Relaxed structures: NdNi4Si

In NdNi4Si, every Si atom was replaced by Cu or Sn. Each began in the structure of NdNi4Si, and the atoms and the lattice relaxed within its symmetry.

NdNi4Si (Cmmm), spin-polarized, relaxed in PBEsol (VASP):
{"group": "Cmmm", "cell": {"a": 5.047, "b": 8.12, "c": 3.927}, "sites": [["Nd", "2a", 0, 0, 0], ["Ni", "4f", 0.25, 0.25, 0.5], ["Ni", "4i", 0, 0.3401, 0], ["Si", "2c", 0, 0.5, 0.5]]}

NdNi4Cu (Cmmm), spin-polarized, relaxed in PBEsol (VASP):
{"group": "Cmmm", "cell": {"a": 4.822, "b": 8.486, "c": 3.952}, "sites": [["Cu", "2c", 0, 0.5, 0.5], ["Nd", "2a", 0, 0, 0], ["Ni", "4f", 0.25, 0.25, 0.5], ["Ni", "4i", 0, 0.3257, 0]]}

NdNi4Cu (Cmmm), held on the lattice of NdNi4Si, spin-polarized, relaxed in PBEsol (VASP):
{"group": "Cmmm", "cell": {"a": 5.04, "b": 8.125, "c": 3.929}, "sites": [["Cu", "2c", 0, 0.5, 0.5], ["Nd", "2a", 0, 0, 0], ["Ni", "4f", 0.25, 0.25, 0.5], ["Ni", "4i", 0, 0.3268, 0]]}
